Relaxed structures: Al2Se3

In Al2Se3, a fraction x of the Se atoms was replaced by S. Every composition used one cell of 10 atoms with 6 of these sites, and the atoms and the lattice relaxed.

Al2Se3 (Cm), relaxed in r2SCAN+D3(BJ):
{"group": "Cm", "cell": {"a": 6.486, "b": 3.746, "c": 9.402, "beta": 90.01}, "sites": [["Al", "2a", 0.0065, 0, 0.9882], ["Al", "2a", 0.3398, 0, 0.3989], ["Se", "2a", 0.0064, 0, 0.2354], ["Se", "2a", 0.1732, 0.5, 0.5299], ["Se", "2a", 0.3398, 0, 0.8732]]}

Al2Se3 (Cm), relaxed in rVV10:
{"group": "Cm", "cell": {"a": 6.606, "b": 3.816, "c": 9.448, "beta": 90.02}, "sites": [["Al", "2a", 0.0129, 0, 0.0141], ["Al", "2a", 0.1797, 0.5, 0.5989], ["Se", "2a", 0.013, 0, 0.764], ["Se", "2a", 0.1796, 0.5, 0.1309], ["Se", "2a", 0.3462, 0, 0.4664]]}

Al2Se3 (Cm), relaxed in HSE06+D3(BJ):
{"group": "Cm", "cell": {"a": 6.418, "b": 3.706, "c": 9.186, "beta": 90.01}, "sites": [["Al", "2a", 0.0065, 0, 0.9849], ["Al", "2a", 0.3398, 0, 0.4015], ["Se", "2a", 0.0064, 0, 0.2368], ["Se", "2a", 0.1731, 0.5, 0.5361], ["Se", "2a", 0.3399, 0, 0.8664]]}

Al2Se2S (Cm), relaxed in r2SCAN+D3(BJ):
{"group": "Cm", "cell": {"a": 19.52, "b": 3.687, "c": 6.377, "beta": 108.97}, "sites": [["Al", "2a", 0.011, 0, 0.003], ["Al", "2a", 0.0201, 0.5, 0.5013], ["Al", "2a", 0.3118, 0.5, 0.1291], ["Al", "2a", 0.3127, 0, 0.6364], ["S", "2a", 0.0672, 0, 0.3814], ["S", "2a", 0.3917, 0.5, 0.88], ["Se", "2a", 0.0732, 0.5, 0.8992], ["Se", "2a", 0.2438, 0, 0.8969], ["Se", "2a", 0.2452, 0.5, 0.4007], ["Se", "2a", 0.3947, 0, 0.3806]]}

Al2Se2S (Cm), relaxed in rVV10:
{"group": "Cm", "cell": {"a": 19.645, "b": 3.749, "c": 6.485, "beta": 109.16}, "sites": [["Al", "2a", 0.0077, 0, 0.9962], ["Al", "2a", 0.2076, 0.5, 0.3643], ["Al", "2a", 0.2084, 0, 0.8717], ["Al", "2a", 0.4981, 0, 0.498], ["S", "2a", 0.1277, 0, 0.1197], ["S", "2a", 0.451, 0.5, 0.618], ["Se", "2a", 0.1249, 0.5, 0.6194], ["Se", "2a", 0.2759, 0, 0.6005], ["Se", "2a", 0.2772, 0.5, 0.1047], ["Se", "2a", 0.4443, 0, 0.0988]]}

Al2Se2S (Cm), relaxed in HSE06+D3(BJ):
{"group": "Cm", "cell": {"a": 19.106, "b": 3.65, "c": 6.313, "beta": 109.18}, "sites": [["Al", "2a", 0.0071, 0, 0.9957], ["Al", "2a", 0.2078, 0.5, 0.3645], ["Al", "2a", 0.2089, 0, 0.8722], ["Al", "2a", 0.4973, 0, 0.4968], ["S", "2a", 0.1287, 0, 0.1209], ["S", "2a", 0.4489, 0.5, 0.6158], ["Se", "2a", 0.1251, 0.5, 0.6201], ["Se", "2a", 0.2772, 0, 0.602], ["Se", "2a", 0.2788, 0.5, 0.1064], ["Se", "2a", 0.443, 0, 0.0972]]}

Al4Se3S3 (Cm), relaxed in r2SCAN+D3(BJ):
{"group": "Cm", "cell": {"a": 19.3, "b": 3.655, "c": 6.305, "beta": 108.1}, "sites": [["Al", "2a", 0.0092, 0, 0.0075], ["Al", "2a", 0.2084, 0.5, 0.3671], ["Al", "2a", 0.2097, 0, 0.8654], ["Al", "2a", 0.4987, 0, 0.493], ["S", "2a", 0.1292, 0, 0.121], ["S", "2a", 0.2682, 0, 0.5887], ["S", "2a", 0.4557, 0, 0.1142], ["Se", "2a", 0.1247, 0.5, 0.6216], ["Se", "2a", 0.2786, 0.5, 0.099], ["Se", "2a", 0.4404, 0.5, 0.614]]}

Al4Se3S3 (Cm), relaxed in rVV10:
{"group": "Cm", "cell": {"a": 19.414, "b": 3.715, "c": 6.406, "beta": 108.25}, "sites": [["Al", "2a", 0.0108, 0, 0.9926], ["Al", "2a", 0.022, 0.5, 0.5086], ["Al", "2a", 0.3085, 0.5, 0.1343], ["Al", "2a", 0.3103, 0, 0.6318], ["S", "2a", 0.0647, 0.5, 0.8869], ["S", "2a", 0.25, 0.5, 0.4107], ["S", "2a", 0.3902, 0.5, 0.879], ["Se", "2a", 0.081, 0, 0.3873], ["Se", "2a", 0.2392, 0, 0.8993], ["Se", "2a", 0.3946, 0, 0.3781]]}

Al4Se3S3 (Cm), relaxed in HSE06+D3(BJ):
{"group": "Cm", "cell": {"a": 18.907, "b": 3.621, "c": 6.241, "beta": 108.28}, "sites": [["Al", "2a", 0.0114, 0, 0.9946], ["Al", "2a", 0.0226, 0.5, 0.5089], ["Al", "2a", 0.3086, 0.5, 0.1328], ["Al", "2a", 0.3098, 0, 0.6318], ["S", "2a", 0.0664, 0.5, 0.8896], ["S", "2a", 0.2485, 0.5, 0.4083], ["S", "2a", 0.3892, 0.5, 0.8778], ["Se", "2a", 0.0825, 0, 0.3889], ["Se", "2a", 0.2378, 0, 0.8983], ["Se", "2a", 0.3944, 0, 0.3776]]}

Al4SeS5 (Cm), relaxed in r2SCAN+D3(BJ):
{"group": "Cm", "cell": {"a": 19.002, "b": 3.591, "c": 6.214, "beta": 109.03}, "sites": [["Al", "2a", 0.0147, 0, 0.0017], ["Al", "2a", 0.0164, 0.5, 0.5036], ["Al", "2a", 0.3119, 0, 0.6275], ["Al", "2a", 0.3125, 0.5, 0.1376], ["S", "2a", 0.0686, 0.5, 0.8901], ["S", "2a", 0.0693, 0, 0.3883], ["S", "2a", 0.2496, 0.5, 0.4029], ["S", "2a", 0.3928, 0.5, 0.8809], ["S", "2a", 0.3942, 0, 0.3804], ["Se", "2a", 0.2412, 0, 0.8957]]}

Al4SeS5 (Cm), relaxed in rVV10:
{"group": "Cm", "cell": {"a": 19.106, "b": 3.644, "c": 6.305, "beta": 109.17}, "sites": [["Al", "2a", 0.0021, 0.5, 0.4952], ["Al", "2a", 0.004, 0, 0.9973], ["Al", "2a", 0.2076, 0, 0.8629], ["Al", "2a", 0.2084, 0.5, 0.374], ["S", "2a", 0.1251, 0.5, 0.6198], ["S", "2a", 0.1265, 0, 0.1193], ["S", "2a", 0.2708, 0, 0.5984], ["S", "2a", 0.449, 0.5, 0.6104], ["S", "2a", 0.4497, 0, 0.1084], ["Se", "2a", 0.2797, 0.5, 0.1058]]}

Al4SeS5 (Cm), relaxed in HSE06+D3(BJ):
{"group": "Cm", "cell": {"a": 18.639, "b": 3.558, "c": 6.158, "beta": 109.24}, "sites": [["Al", "2a", 0.016, 0, 0.0031], ["Al", "2a", 0.0181, 0.5, 0.5053], ["Al", "2a", 0.3107, 0, 0.6262], ["Al", "2a", 0.3116, 0.5, 0.1366], ["S", "2a", 0.0714, 0.5, 0.8934], ["S", "2a", 0.0723, 0, 0.3911], ["S", "2a", 0.2469, 0.5, 0.3998], ["S", "2a", 0.3921, 0.5, 0.8799], ["S", "2a", 0.3938, 0, 0.3799], ["Se", "2a", 0.2386, 0, 0.8931]]}

Al2S3 (Cm), relaxed in r2SCAN+D3(BJ):
{"group": "Cm", "cell": {"a": 6.157, "b": 3.556, "c": 8.88, "beta": 90.01}, "sites": [["Al", "2a", 0.0129, 0, 0.0126], ["Al", "2a", 0.1796, 0.5, 0.6002], ["S", "2a", 0.013, 0, 0.7659], ["S", "2a", 0.1796, 0.5, 0.1225], ["S", "2a", 0.3463, 0, 0.4731]]}

Al2S3 (Cm), relaxed in rVV10:
{"group": "Cm", "cell": {"a": 6.243, "b": 3.605, "c": 8.919, "beta": 90.01}, "sites": [["Al", "2a", 0.0129, 0, 0.0141], ["Al", "2a", 0.1796, 0.5, 0.5985], ["S", "2a", 0.013, 0, 0.766], ["S", "2a", 0.1796, 0.5, 0.1247], ["S", "2a", 0.3463, 0, 0.471]]}

Al2S3 (Cm), relaxed in HSE06+D3(BJ):
{"group": "Cm", "cell": {"a": 6.103, "b": 3.524, "c": 8.711, "beta": 90.0}, "sites": [["Al", "2a", 0.3203, 0, 0.5982], ["Al", "2a", 0.4871, 0.5, 0.0153], ["S", "2a", 0.1537, 0.5, 0.468], ["S", "2a", 0.3205, 0, 0.1281], ["S", "2a", 0.487, 0.5, 0.7647]]}
